Relaxed structures: Ni2Ge

In Ni2Ge, every Ni atom was replaced by Co, Pd or Pt. Each began in the structure of Ni2Ge, and the atoms and the lattice relaxed within its symmetry.

Co2Ge (P63/mmc), unstable to distortion according to a learned potential, relaxed in PBEsol (GPAW):
{"group": "P6_3/mmc", "cell": {"a": 3.958, "c": 4.942}, "sites": [["Co", "2a", 0, 0, 0], ["Co", "2d", "1/3", "2/3", 0.75], ["Ge", "2c", "1/3", "2/3", 0.25]]}

Pt2Ge (P63/mmc), held on the lattice of Ni2Ge, relaxed in PBEsol (GPAW):
{"group": "P6_3/mmc", "cell": {"a": 3.977, "c": 5.018}, "sites": [["Ge", "2c", "1/3", "2/3", 0.25], ["Pt", "2a", 0, 0, 0], ["Pt", "2d", "1/3", "2/3", 0.75]]}
